Relaxed structures: Ta3Nb2VAs3P3

A uniaxial stress strained Ta3Nb2VAs3P3 along [001]. Positive strain is tensile. Indices refer to the conventional cell of the ordered crystal (C2). The atoms and the rest of the lattice relaxed, so that the only stress is the imposed one.

Ta3Nb2VAs3P3 (C2), +1.5% uniaxial strain along [001], relaxed in r2SCAN (VASP):
{"group": "C2", "cell": {"a": 4.766, "b": 11.45, "c": 7.576, "beta": 107.6}, "sites": [["As", "2b", 0, 0.1686, 0.5], ["As", "4c", 0.1613, 0.6641, 0.8359], ["Nb", "4c", 0.1695, 0.9951, 0.3348], ["P", "2a", 0, 0.9199, 0], ["P", "4c", 0.1675, 0.4179, 0.3273], ["Ta", "2b", 0, 0.7551, 0.5], ["Ta", "4c", 0.1644, 0.2563, 0.8348], ["V", "2a", 0, 0.4937, 0]]}

Ta3Nb2VAs3P3 (C2), +1.5% uniaxial strain along [001], relaxed in PBEsol (VASP):
{"group": "C2", "cell": {"a": 4.744, "b": 11.32, "c": 7.533, "beta": 107.57}, "sites": [["As", "2b", 0, 0.1688, 0.5], ["As", "4c", 0.1607, 0.6639, 0.8358], ["Nb", "4c", 0.1701, 0.9948, 0.3353], ["P", "2a", 0, 0.9206, 0], ["P", "4c", 0.1677, 0.4186, 0.3267], ["Ta", "2b", 0, 0.7548, 0.5], ["Ta", "4c", 0.1639, 0.2559, 0.835], ["V", "2a", 0, 0.4936, 0]]}

Ta3Nb2VAs3P3 (C2), +3% uniaxial strain along [001], relaxed in r2SCAN (VASP):
{"group": "C2", "cell": {"a": 4.77, "b": 11.402, "c": 7.621, "beta": 106.64}, "sites": [["As", "2b", 0, 0.1689, 0.5], ["As", "4c", 0.1612, 0.6646, 0.8362], ["Nb", "4c", 0.1699, 0.9948, 0.3346], ["P", "2a", 0, 0.9199, 0], ["P", "4c", 0.168, 0.4176, 0.3277], ["Ta", "2b", 0, 0.755, 0.5], ["Ta", "4c", 0.1642, 0.2565, 0.8349], ["V", "2a", 0, 0.4935, 0]]}

Ta3Nb2VAs3P3 (C2), +3% uniaxial strain along [001], relaxed in PBEsol (VASP):
{"group": "C2", "cell": {"a": 4.75, "b": 11.271, "c": 7.57, "beta": 106.55}, "sites": [["As", "2b", 0, 0.1692, 0.5], ["As", "4c", 0.1606, 0.6644, 0.8361], ["Nb", "4c", 0.1705, 0.9944, 0.3352], ["P", "2a", 0, 0.9206, 0], ["P", "4c", 0.1683, 0.4183, 0.3271], ["Ta", "2b", 0, 0.7547, 0.5], ["Ta", "4c", 0.1636, 0.2561, 0.835], ["V", "2a", 0, 0.4932, 0]]}

Ta3Nb2VAs3P3 (C2), +4.5% uniaxial strain along [001], relaxed in r2SCAN (VASP):
{"group": "C2", "cell": {"a": 4.772, "b": 11.355, "c": 7.669, "beta": 105.7}, "sites": [["As", "2b", 0, 0.1692, 0.5], ["As", "4c", 0.1611, 0.6649, 0.8364], ["Nb", "4c", 0.1703, 0.9945, 0.3344], ["P", "2a", 0, 0.9199, 0], ["P", "4c", 0.1685, 0.4173, 0.3283], ["Ta", "2b", 0, 0.7549, 0.5], ["Ta", "4c", 0.1641, 0.2567, 0.835], ["V", "2a", 0, 0.4932, 0]]}

Ta3Nb2VAs3P3 (C2), +4.5% uniaxial strain along [001], relaxed in PBEsol (VASP):
{"group": "C2", "cell": {"a": 4.755, "b": 11.218, "c": 7.616, "beta": 105.6}, "sites": [["As", "2b", 0, 0.1696, 0.5], ["As", "4c", 0.1604, 0.6649, 0.8364], ["Nb", "4c", 0.1709, 0.9941, 0.335], ["P", "2a", 0, 0.9206, 0], ["P", "4c", 0.1688, 0.418, 0.3276], ["Ta", "2b", 0, 0.7546, 0.5], ["Ta", "4c", 0.1634, 0.2563, 0.8351], ["V", "2a", 0, 0.4929, 0]]}

Ta3Nb2VAs3P3 (C2), +4.5% uniaxial strain along [001], other dimensions held, relaxed in r2SCAN (VASP):
{"group": "C2", "cell": {"a": 4.785, "b": 11.501, "c": 7.747, "beta": 106.57}, "sites": [["As", "2b", 0, 0.1687, 0.5], ["As", "4c", 0.1618, 0.6648, 0.8363], ["Nb", "4c", 0.1695, 0.9949, 0.3343], ["P", "2a", 0, 0.9197, 0], ["P", "4c", 0.1681, 0.4171, 0.3287], ["Ta", "2b", 0, 0.7551, 0.5], ["Ta", "4c", 0.1646, 0.2568, 0.8349], ["V", "2a", 0, 0.4936, 0]]}

Ta3Nb2VAs3P3 (C2), +4.5% uniaxial strain along [001], other dimensions held, relaxed in PBEsol (VASP):
{"group": "C2", "cell": {"a": 4.761, "b": 11.374, "c": 7.708, "beta": 106.59}, "sites": [["As", "2b", 0, 0.169, 0.5], ["As", "4c", 0.1612, 0.6646, 0.8362], ["Nb", "4c", 0.17, 0.9946, 0.3348], ["P", "2a", 0, 0.9204, 0], ["P", "4c", 0.1682, 0.4178, 0.3282], ["Ta", "2b", 0, 0.7548, 0.5], ["Ta", "4c", 0.164, 0.2563, 0.835], ["V", "2a", 0, 0.4934, 0]]}
